Hexagonal LaRhGa from first principles

The starting structure is a calculated one from the Alexandria database (agm002151658).

Method
We optimised the atoms and lattice with plane-wave r2SCAN in our DFT code, keeping the symmetry. We then ran the hybrid HSE06 (our DFT code) on the result. For comparison we relaxed it with PBEsol (our DFT code) and the machine-learned potential PET-MAD-S 1.6.

Computing times, on virtual CPUs of a shared AMD EPYC server
Method | k-points | One run
r2SCAN (our DFT code) | 6×6×8 | 89 s on 1 CPU
r2SCAN (VASP) | 6×6×8 | not given
PBEsol (our DFT code) | 6×6×8 | 46 s on 1 CPU
r2SCAN+SOC (our DFT code) | 6×6×8 | 89 s on 2 CPUs
MS-PBEl (VASP) | 6×6×8 | not given
HSE06 (our DFT code) | 6×6×8 | 82 s on 8 CPUs
PET-MAD-S 1.6 | n/a | under 1 s on 1 CPU
One run is the wall time to compute the 9-atom cell from scratch, at fixed geometry with those k-points, plus any analysis of its bands, orbitals and charges, which differs between methods.

HSE06 tends to make a metal's bands too wide and its moments too large, so a GGA is often nearer to measurement. The density of states is a broadened average over interpolated bands, and can be 20% or more from the value at the Fermi level itself.

Structure
{"space_group": "P-62m (No. 189)", "abc_angstrom": [7.232, 7.232, 4.134], "angles": [90, 90, 120], "sites": [["Ga", "3g", 0, 0.2296, 0.5], ["Rh", "1a", 0, 0, 0], ["Rh", "2d", 0.3333, 0.6667, 0.5], ["La", "3f", 0, 0.5826, 0]]}

Stability
At 0 K, PBEsol finds no imaginary vibration at the zone centre.

Properties
Property | r2SCAN | HSE06 | PBEsol | PET-MAD-S 1.6
Formation energy (eV/atom) | −0.851 | n/a | −0.791 | −0.863
Volume per atom (Å³) | 20.80 | n/a | 20.05 | 20.57
Bulk modulus (GPa) | n/a | n/a | 93 | 63
Density of states at E_F (states/eV per atom) | 0.80 | 0.68 | 0.84 | n/a
Highest phonon at Γ (cm⁻¹) | n/a | n/a | 192 | 176

It has no band gap in r2SCAN, and the states at the Fermi level are mainly La d, Ga p and Rh d. It has none in HSE06 either.